Relaxed structures: SiGe

Films of SiGe with (110) faces were cut to different thicknesses. Hydrogen caps every broken bond. The in-plane lattice was held at the bulk's, and all atoms relaxed.

The (110) surface of SiGe (F-43m), 11.8 Å film, hydrogen-capped, relaxed in PBEsol (GPAW):
16
Lattice="5.5567 0 0 0 3.9292 0 0 0 25.3716" pbc="T T F"
H 0.49 0 6.534
H 3.637 1.965 6.571
Ge 1.402 0 7.807
Si 2.763 1.965 7.802
Si 5.553 0 9.746
Ge 4.166 1.965 9.745
Ge 1.387 0 11.706
Si 2.776 1.965 11.704
Si 5.555 0 13.667
Ge 4.166 1.965 13.666
Ge 1.388 0 15.627
Si 2.775 1.965 15.626
Si 5.541 0 17.57
Ge 4.18 1.965 17.565
H 0.859 0 18.801
H 3.269 1.965 18.837
